Computed properties of Au2TlGaS4 (I-4)

This crystal was derived from AgInS2 (I-42d) by replacing 50% of the In by Tl in an ordered pattern, then replacing In by Ga, then replacing Ag by Au.

How was it computed?
The geometry is from r2SCAN (VASP, 520 eV cutoff) under symmetry constraints. Values from PBEsol (GPAW) and the machine-learned potential MACE-MPA-0 follow a separate relaxation.

Computing times, on virtual CPUs of a shared Intel Xeon server
Method | k-points | One run
r2SCAN (VASP) | 6×6×6 | not given
PBEsol (GPAW) | 6×6×6 | 3.2 min on 2 CPUs
TASK (VASP) | 6×6×6 | not given
r2SCAN+D3(BJ) (VASP) | 6×6×6 | not given
HSE06 (VASP) | 3×3×3 | not given
MACE-MPA-0 | n/a | under 1 s on 1 CPU
One run is the wall time to compute the 8-atom cell from scratch, at fixed geometry with those k-points, plus any analysis of its bands, orbitals and charges, which differs between methods.

A machine-learned potential finds that this structure, once disturbed, distorts and gains at least 55 meV per atom. The formation energy's elemental references include the S8 molecule. Optical values are for the mean permittivity over polarisations, from direct transitions, broadened by 0.1 eV or more, and lack excitons, local fields and phonons. They have a k-mesh of their own (10×10×10), which can leave them a few per cent off. In tests on known crystals, the index and extinction at 193 nm were typically 0.1 off, and at times 0.6.

Where are the atoms?
The crystal is tetragonal (I-4). Its primitive cell in fractional coordinates:
a, b, c = 6.948, 6.948, 6.948 Å; α, β, γ = 131.25°, 131.25°, 71.41°
S 0.6271 0.6125 0.4694
S 0.3875 0.8569 0.0145
S 0.1431 0.1577 0.5306
S 0.8423 0.3729 0.9855
Au 0.75 0.25 0.5
Au 0 0 0
Tl 0.25 0.75 0.5
Ga 0.5 0.5 0

What does the calculation predict?
Property | r2SCAN | PBEsol | MACE-MPA-0
Formation energy (eV/atom) | −0.258 | −0.210 | −0.200
Volume per atom (Å³) | 23.19 | 22.96 | 23.80
Reflectance at 589 nm (%) | 24.6 | 27.1 | n/a
Refractive index at 589 nm | 2.61 | 2.78 | n/a
Extinction coefficient at 193 nm | 1.69 | 1.76 | n/a
Highest TO phonon at Γ (cm⁻¹) | n/a | n/a | 280

It has no band gap in r2SCAN. TASK in the program VASP disagrees on the extinction coefficient at 193 nm, giving 1.15.

What is known of its stability?
At 0 K, PBEsol in the program VASP finds it unstable, with imaginary vibration at the zone centre (down to 25i cm⁻¹).